Relaxed structures: C8H9NSe

Hydrostatic pressure was applied to C8H9NSe. The atoms and the lattice relaxed at each pressure.

C8H9NSe (P-1), relaxed in r2SCAN+D3(BJ):
{"group": "P-1", "cell": {"a": 6.127, "b": 7.895, "c": 8.519, "alpha": 92.75, "beta": 107.92, "gamma": 92.51}, "sites": [["C", "2i", 0.1465, 0.7956, 0.5138], ["C", "2i", 0.1868, 0.2255, 0.9658], ["C", "2i", 0.3409, 0.2492, 0.8611], ["C", "2i", 0.3605, 0.7093, 0.3279], ["C", "2i", 0.3897, 0.409, 0.8129], ["C", "2i", 0.4062, 0.8702, 0.2805], ["C", "2i", 0.445, 0.111, 0.8122], ["C", "2i", 0.463, 0.5698, 0.2807], ["H", "2i", 0.0753, 0.1098, 0.9256], ["H", "2i", 0.08, 0.3327, 0.9634], ["H", "2i", 0.1588, 0.5556, 0.4257], ["H", "2i", 0.2079, 0.9258, 0.5092], ["H", "2i", 0.2876, 0.2131, 0.0948], ["H", "2i", 0.31, 0.5184, 0.8475], ["H", "2i", 0.3235, 0.9792, 0.3128], ["H", "2i", 0.4075, 0.9856, 0.8476], ["H", "2i", 0.4288, 0.4455, 0.3196], ["N", "2i", 0.2142, 0.6804, 0.4245], ["Se", "2i", 0.0313, 0.2474, 0.3563]]}

C8H9NSe (P-1), at 0.5 GPa, relaxed in r2SCAN+D3(BJ):
{"group": "P-1", "cell": {"a": 6.23, "b": 7.878, "c": 8.155, "alpha": 91.74, "beta": 111.06, "gamma": 92.79}, "sites": [["C", "2i", 0.1416, 0.797, 0.5197], ["C", "2i", 0.2059, 0.226, 0.9645], ["C", "2i", 0.3492, 0.7115, 0.3311], ["C", "2i", 0.3566, 0.2485, 0.8583], ["C", "2i", 0.397, 0.8727, 0.2821], ["C", "2i", 0.4066, 0.4084, 0.8076], ["C", "2i", 0.4477, 0.5712, 0.2856], ["C", "2i", 0.4565, 0.1095, 0.811], ["H", "2i", 0.095, 0.3313, 0.9522], ["H", "2i", 0.0989, 0.1073, 0.9261], ["H", "2i", 0.1542, 0.5567, 0.4315], ["H", "2i", 0.1978, 0.928, 0.511], ["H", "2i", 0.3105, 0.2205, 0.1042], ["H", "2i", 0.3184, 0.9828, 0.3133], ["H", "2i", 0.3288, 0.5183, 0.8398], ["H", "2i", 0.4111, 0.4469, 0.326], ["H", "2i", 0.4168, 0.9842, 0.8473], ["N", "2i", 0.2066, 0.6821, 0.4291], ["Se", "2i", 0.0228, 0.2477, 0.3418]]}

C8H9NSe (P-1), at 0.5 GPa, relaxed in rVV10:
{"group": "P-1", "cell": {"a": 6.063, "b": 7.833, "c": 8.416, "alpha": 92.65, "beta": 109.16, "gamma": 92.06}, "sites": [["C", "2i", 0.1477, 0.7968, 0.5162], ["C", "2i", 0.1834, 0.226, 0.9708], ["C", "2i", 0.3384, 0.2496, 0.8647], ["C", "2i", 0.3605, 0.7085, 0.3261], ["C", "2i", 0.3869, 0.4116, 0.8161], ["C", "2i", 0.4063, 0.8717, 0.2786], ["C", "2i", 0.4437, 0.1093, 0.8151], ["C", "2i", 0.4644, 0.5669, 0.2783], ["H", "2i", 0.0707, 0.3337, 0.965], ["H", "2i", 0.0725, 0.1073, 0.9314], ["H", "2i", 0.1566, 0.5527, 0.4244], ["H", "2i", 0.2098, 0.9286, 0.5118], ["H", "2i", 0.2893, 0.2165, 0.1041], ["H", "2i", 0.3054, 0.5227, 0.8506], ["H", "2i", 0.3224, 0.9824, 0.3116], ["H", "2i", 0.4056, 0.9821, 0.8501], ["H", "2i", 0.43, 0.4406, 0.3169], ["N", "2i", 0.2137, 0.6796, 0.4245], ["Se", "2i", 0.0296, 0.2455, 0.3488]]}

C8H9NSe (P-1), at 0.5 GPa, relaxed in HSE06+D3(BJ):
{"group": "P-1", "cell": {"a": 6.211, "b": 7.726, "c": 8.305, "alpha": 92.66, "beta": 108.29, "gamma": 92.3}, "sites": [["C", "2i", 0.1427, 0.7968, 0.5144], ["C", "2i", 0.1843, 0.224, 0.9598], ["C", "2i", 0.3414, 0.2483, 0.8576], ["C", "2i", 0.3577, 0.7092, 0.329], ["C", "2i", 0.3916, 0.4112, 0.8099], ["C", "2i", 0.4045, 0.8732, 0.2818], ["C", "2i", 0.446, 0.1076, 0.8099], ["C", "2i", 0.4597, 0.5672, 0.2822], ["H", "2i", 0.0758, 0.3326, 0.9524], ["H", "2i", 0.077, 0.1049, 0.9177], ["H", "2i", 0.1574, 0.5523, 0.426], ["H", "2i", 0.2012, 0.93, 0.5087], ["H", "2i", 0.2797, 0.2136, 0.0937], ["H", "2i", 0.3113, 0.523, 0.8434], ["H", "2i", 0.3223, 0.9847, 0.3139], ["H", "2i", 0.4077, 0.9796, 0.8451], ["H", "2i", 0.4237, 0.4401, 0.3204], ["N", "2i", 0.2115, 0.6798, 0.4253], ["Se", "2i", 0.0314, 0.2461, 0.3525]]}

C8H9NSe (P-1), at 1 GPa, relaxed in r2SCAN+D3(BJ):
{"group": "P-1", "cell": {"a": 6.129, "b": 7.914, "c": 8.006, "alpha": 86.08, "beta": 68.13, "gamma": 86.95}, "sites": [["C", "2i", 0.0136, 0.2869, 0.3323], ["C", "2i", 0.1113, 0.1267, 0.2825], ["C", "2i", 0.1569, 0.4267, 0.2864], ["C", "2i", 0.2456, 0.7734, 0.9707], ["C", "2i", 0.3512, 0.1096, 0.1875], ["C", "2i", 0.3827, 0.7977, 0.4779], ["C", "2i", 0.3962, 0.4069, 0.1917], ["C", "2i", 0.4977, 0.2481, 0.1391], ["H", "2i", 0.0022, 0.0167, 0.3142], ["H", "2i", 0.0789, 0.5502, 0.3274], ["H", "2i", 0.145, 0.6701, 0.9556], ["H", "2i", 0.1735, 0.8932, 0.9351], ["H", "2i", 0.2169, 0.7745, 0.1139], ["H", "2i", 0.2818, 0.5583, 0.5645], ["H", "2i", 0.3178, 0.9285, 0.4896], ["H", "2i", 0.4284, 0.985, 0.1507], ["H", "2i", 0.4942, 0.4836, 0.8401], ["N", "2i", 0.2272, 0.6835, 0.5682], ["Se", "2i", 0.3157, 0.2477, 0.6647]]}

C8H9NSe (P-1), at 1 GPa, relaxed in rVV10:
{"group": "P-1", "cell": {"a": 5.979, "b": 7.849, "c": 8.328, "alpha": 92.5, "beta": 110.57, "gamma": 92.25}, "sites": [["C", "2i", 0.1461, 0.7971, 0.5182], ["C", "2i", 0.1903, 0.2242, 0.9756], ["C", "2i", 0.3423, 0.2477, 0.8667], ["C", "2i", 0.3581, 0.71, 0.3266], ["C", "2i", 0.3897, 0.4094, 0.8169], ["C", "2i", 0.4039, 0.873, 0.279], ["C", "2i", 0.447, 0.1079, 0.8161], ["C", "2i", 0.4618, 0.5688, 0.2783], ["H", "2i", 0.0734, 0.3303, 0.968], ["H", "2i", 0.079, 0.1043, 0.938], ["H", "2i", 0.1559, 0.5534, 0.4265], ["H", "2i", 0.2061, 0.9291, 0.5119], ["H", "2i", 0.3037, 0.2179, 0.1116], ["H", "2i", 0.3077, 0.52, 0.8512], ["H", "2i", 0.3205, 0.9835, 0.3124], ["H", "2i", 0.4084, 0.981, 0.8512], ["H", "2i", 0.4276, 0.4429, 0.3177], ["N", "2i", 0.2122, 0.6804, 0.4262], ["Se", "2i", 0.0267, 0.2462, 0.3431]]}

C8H9NSe (P-1), at 1 GPa, relaxed in HSE06+D3(BJ):
{"group": "P-1", "cell": {"a": 6.151, "b": 7.719, "c": 8.156, "alpha": 92.69, "beta": 109.81, "gamma": 92.46}, "sites": [["C", "2i", 0.1406, 0.7974, 0.5163], ["C", "2i", 0.1894, 0.2234, 0.964], ["C", "2i", 0.3444, 0.2476, 0.8593], ["C", "2i", 0.3554, 0.71, 0.3294], ["C", "2i", 0.3931, 0.4103, 0.8099], ["C", "2i", 0.4018, 0.874, 0.2814], ["C", "2i", 0.449, 0.1069, 0.8114], ["C", "2i", 0.4581, 0.5681, 0.283], ["H", "2i", 0.0789, 0.3315, 0.9557], ["H", "2i", 0.0806, 0.1033, 0.9217], ["H", "2i", 0.1564, 0.5522, 0.4277], ["H", "2i", 0.1971, 0.9311, 0.5087], ["H", "2i", 0.2912, 0.2147, 0.1017], ["H", "2i", 0.3119, 0.522, 0.8427], ["H", "2i", 0.3196, 0.9856, 0.3135], ["H", "2i", 0.4107, 0.979, 0.8472], ["H", "2i", 0.4226, 0.4412, 0.3223], ["N", "2i", 0.2095, 0.6802, 0.4266], ["Se", "2i", 0.0293, 0.2458, 0.3467]]}

C8H9NSe (P-1), at 1.5 GPa, relaxed in r2SCAN+D3(BJ) (doubtful: two programs disagree under rVV10):
{"group": "P-1", "cell": {"a": 6.085, "b": 7.782, "c": 7.923, "alpha": 86.17, "beta": 86.91, "gamma": 68.9}, "sites": [["C", "2i", 0.0098, 0.333, 0.2862], ["C", "2i", 0.1085, 0.283, 0.1262], ["C", "2i", 0.1525, 0.2869, 0.426], ["C", "2i", 0.2491, 0.9742, 0.7722], ["C", "2i", 0.3487, 0.187, 0.1098], ["C", "2i", 0.3867, 0.4758, 0.7982], ["C", "2i", 0.392, 0.1917, 0.4068], ["C", "2i", 0.4945, 0.138, 0.2484], ["H", "2i", 0.0002, 0.3152, 0.0159], ["H", "2i", 0.0734, 0.328, 0.5492], ["H", "2i", 0.1484, 0.9579, 0.6688], ["H", "2i", 0.1749, 0.9389, 0.892], ["H", "2i", 0.2231, 0.1209, 0.7723], ["H", "2i", 0.285, 0.5616, 0.559], ["H", "2i", 0.322, 0.49, 0.9289], ["H", "2i", 0.4269, 0.15, 0.9856], ["H", "2i", 0.4987, 0.8395, 0.4837], ["N", "2i", 0.2309, 0.5663, 0.6841], ["Se", "2i", 0.313, 0.6711, 0.2476]]}

C8H9NSe (P-1), at 1.5 GPa, relaxed in rVV10 (doubtful: two programs disagree under rVV10):
{"group": "P-1", "cell": {"a": 6.001, "b": 7.868, "c": 8.079, "alpha": 85.95, "beta": 68.96, "gamma": 87.42}, "sites": [["C", "2i", 0.0235, 0.2884, 0.3287], ["C", "2i", 0.1188, 0.1258, 0.2805], ["C", "2i", 0.173, 0.4292, 0.2811], ["C", "2i", 0.2252, 0.7762, 0.9765], ["C", "2i", 0.3623, 0.1072, 0.1848], ["C", "2i", 0.3791, 0.7977, 0.4791], ["C", "2i", 0.416, 0.4078, 0.1858], ["C", "2i", 0.4851, 0.7533, 0.8656], ["H", "2i", 0.0044, 0.0152, 0.3137], ["H", "2i", 0.0976, 0.5547, 0.3211], ["H", "2i", 0.1179, 0.6715, 0.965], ["H", "2i", 0.1516, 0.8972, 0.9399], ["H", "2i", 0.2019, 0.7791, 0.1179], ["H", "2i", 0.2764, 0.5544, 0.5699], ["H", "2i", 0.3136, 0.9297, 0.4885], ["H", "2i", 0.4377, 0.9808, 0.1493], ["H", "2i", 0.4695, 0.4819, 0.8471], ["N", "2i", 0.221, 0.6815, 0.5711], ["Se", "2i", 0.3122, 0.2468, 0.6644]]}

C8H9NSe (P-1), at 1.5 GPa, relaxed in HSE06+D3(BJ):
{"group": "P-1", "cell": {"a": 6.095, "b": 7.74, "c": 8.046, "alpha": 92.36, "beta": 111.56, "gamma": 92.61}, "sites": [["C", "2i", 0.1387, 0.7978, 0.519], ["C", "2i", 0.1994, 0.2238, 0.9681], ["C", "2i", 0.351, 0.2472, 0.8605], ["C", "2i", 0.3511, 0.7113, 0.3304], ["C", "2i", 0.3979, 0.8747, 0.2819], ["C", "2i", 0.3993, 0.4093, 0.8097], ["C", "2i", 0.4528, 0.5696, 0.284], ["C", "2i", 0.454, 0.1067, 0.8121], ["H", "2i", 0.0847, 0.33, 0.9564], ["H", "2i", 0.091, 0.1023, 0.9284], ["H", "2i", 0.1545, 0.5533, 0.4305], ["H", "2i", 0.1934, 0.9312, 0.5093], ["H", "2i", 0.3088, 0.2192, 0.1098], ["H", "2i", 0.3168, 0.9863, 0.314], ["H", "2i", 0.3182, 0.5207, 0.842], ["H", "2i", 0.4148, 0.9793, 0.8483], ["H", "2i", 0.4167, 0.4432, 0.324], ["N", "2i", 0.2066, 0.6811, 0.4288], ["Se", "2i", 0.0253, 0.2461, 0.3396]]}
